Relaxed structures: PtP2

In PtP2, every Pt atom was replaced by Ni or Pd. Each began in the structure of PtP2, and the atoms and the lattice relaxed within its symmetry.

PtP2 (Pa-3), relaxed in rSCAN (VASP):
{"group": "Pa-3", "cell": {"a": 5.724}, "sites": [["P", "8c", 0.1097, 0.6097, 0.8903], ["Pt", "4a", 0, 0, 0]]}

PtP2 (Pa-3), relaxed in optB88-vdW (CP2K):
{"group": "Pa-3", "cell": {"a": 5.786}, "sites": [["P", "8c", 0.11, 0.61, 0.89], ["Pt", "4a", 0, 0, 0]]}

PdP2 (Pa-3), relaxed in LDA (GPAW):
{"group": "Pa-3", "cell": {"a": 5.663}, "sites": [["P", "8c", 0.1109, 0.6109, 0.8891], ["Pd", "4a", 0, 0, 0]]}

PdP2 (Pa-3), relaxed in rSCAN (VASP):
{"group": "Pa-3", "cell": {"a": 5.738}, "sites": [["P", "8c", 0.109, 0.609, 0.891], ["Pd", "4a", 0, 0, 0]]}

PdP2 (Pa-3), relaxed in optB88-vdW (CP2K):
{"group": "Pa-3", "cell": {"a": 5.804}, "sites": [["P", "8c", 0.1094, 0.6094, 0.8906], ["Pd", "4a", 0, 0, 0]]}
